Relaxed structures: W6IrAl

In W6IrAl, one Al atom in 4 was replaced by Sn or Hg. All runs used one cell of 32 atoms, in which the atoms and the lattice relaxed.

W6IrAl (Pm-3), relaxed in PBEsol (VASP):
{"group": "Pm-3", "cell": {"a": 4.968}, "sites": [["Al", "1a", 0, 0, 0], ["Ir", "1b", 0.5, 0.5, 0.5], ["W", "6f", 0, 0.5, 0.248]]}

Sn substituting for Al in W6IrAl (Pm-3), 1 in 4, relaxed in r2SCAN (VASP):
{"group": "Im-3", "cell": {"a": 10.012}, "sites": [["Al", "6b", 0, 0, 0.5], ["Ir", "8c", 0.25, 0.25, 0.25], ["Sn", "2a", 0, 0, 0], ["W", "24g", 0, 0.2499, 0.3766], ["W", "24g", 0, 0.2564, 0.1247]]}

Sn substituting for Al in W6IrAl (Pm-3), 1 in 4, relaxed in PBEsol (VASP):
{"group": "Im-3", "cell": {"a": 9.969}, "sites": [["Al", "6b", 0, 0, 0.5], ["Ir", "8c", 0.25, 0.25, 0.25], ["Sn", "2a", 0, 0, 0], ["W", "24g", 0, 0.2499, 0.3764], ["W", "24g", 0, 0.256, 0.1249]]}

Hg substituting for Al in W6IrAl (Pm-3), 1 in 4, relaxed in r2SCAN (VASP):
{"group": "Im-3", "cell": {"a": 10.011}, "sites": [["Al", "6b", 0, 0, 0.5], ["Hg", "2a", 0, 0, 0], ["Ir", "8c", 0.25, 0.25, 0.25], ["W", "24g", 0, 0.2495, 0.3762], ["W", "24g", 0, 0.2588, 0.1251]]}

Hg substituting for Al in W6IrAl (Pm-3), 1 in 4, relaxed in PBEsol (VASP):
{"group": "Im-3", "cell": {"a": 9.967}, "sites": [["Al", "6b", 0, 0, 0.5], ["Hg", "2a", 0, 0, 0], ["Ir", "8c", 0.25, 0.25, 0.25], ["W", "24g", 0, 0.2496, 0.376], ["W", "24g", 0, 0.2576, 0.1251]]}
